Trigonal Eu2Au6Al3 from first principles

The starting structure is Materials Project mp-1190659.

Method
VASP relaxed the atoms and the lattice in PBE+U, with PBE PAW potentials (Al, Eu, Au), a 520 eV cutoff, Gaussian smearing of 0.1 eV, U = 6 eV on Eu f and 4×4×4 k-points along the computed cell's own vectors. The spins are collinear and spin–orbit coupling is left out, so no moment has an orbital part. An atom's moment is the part within a sphere round it, so the atoms' moments needn't add up to the cell's. In a test, a search of spin orders like the one below ended with antiparallel spins for three in four known antiferromagnets, and with parallel ones for seven in eight ferromagnets.

Computing times, on virtual CPUs of a shared Intel Xeon server
Method | k-points | Work | Runs | Total CPU time
PBE+U (VASP) | 4×4×4 | 1 cell of 22 atoms, relaxed | 6 | 33 h
A total includes any relaxation, mostly from another method's geometry, and further runs for band edges, spin states, other properties or references, whose cells and meshes can differ.

The PBE+U formation energy is against the pure elements, each relaxed by the same method, and has no fitted corrections. In a test on known compounds, such values lay typically 0.05 eV per atom from measured enthalpies, and over 0.18 in one case of ten. It doesn't show whether the crystal is stable against other compounds.

Structure
The crystal is trigonal (R-3c). Its 22-atom cell in JSON:
{"lattice_angstrom": [[4.2611, 2.4602, 7.3149], [-4.2611, 2.4602, 7.3149], [0.0, -4.9204, 7.3149]], "species": ["Al", "Al", "Al", "Al", "Al", "Al", "Eu", "Eu", "Eu", "Eu", "Au", "Au", "Au", "Au", "Au", "Au", "Au", "Au", "Au", "Au", "Au", "Au"], "fractional": [[0.0578, 0.25, 0.4422], [0.25, 0.4422, 0.0578], [0.4422, 0.0578, 0.25], [0.9422, 0.75, 0.5578], [0.75, 0.5578, 0.9422], [0.5578, 0.9422, 0.75], [0.0892, 0.0892, 0.0892], [0.5892, 0.5892, 0.5892], [0.9108, 0.9108, 0.9108], [0.4108, 0.4108, 0.4108], [0.7981, 0.1317, 0.5252], [0.1317, 0.5252, 0.7981], [0.5252, 0.7981, 0.1317], [0.0252, 0.6317, 0.2981], [0.6317, 0.2981, 0.0252], [0.2981, 0.0252, 0.6317], [0.2019, 0.8683, 0.4748], [0.8683, 0.4748, 0.2019], [0.4748, 0.2019, 0.8683], [0.9748, 0.3683, 0.7019], [0.3683, 0.7019, 0.9748], [0.7019, 0.9748, 0.3683]]}

Spin moments in μB, in the same order of atoms:
PBE+U: 0.00 0.00 0.00 0.00 0.00 0.00 6.73 −6.73 6.73 −6.73 0.00 0.00 0.00 0.00 0.00 0.00 0.00 0.00 0.00 0.00 0.00 0.00

Results
Property | Method and value
Net spin moment of the 22-atom cell | PBE+U gives 0.00 μB
Formation energy | PBE+U gives −0.664 eV/atom
Volume | PBE+U gives 20.91 Å³ per atom

In PBE+U the state given has antiparallel spins that cancel, and no gap or one of under 0.1 eV. Its spins started with sizes of 7 μB on Eu. The crystal was first relaxed from a start with parallel spins, and two other patterns of signs were then tried at that geometry. The lower lay 2 meV per atom of Eu below the first state, so it was relaxed in its turn and is the one given. The first had parallel spins, with a net moment of 28.25 μB for this cell. So small a difference leaves the true order open. The relaxation kept the symmetry of the atoms and their starting spins. Any distortions of under 0.02 Å were then averaged out.

Experiment
The measured lattice constant a is 8.38 Å (Gerke et al., 2014), while PBE+U gives 8.522 Å. The measured lattice constant c is 21.771 Å (Gerke et al., 2014), while PBE+U gives 21.945 Å.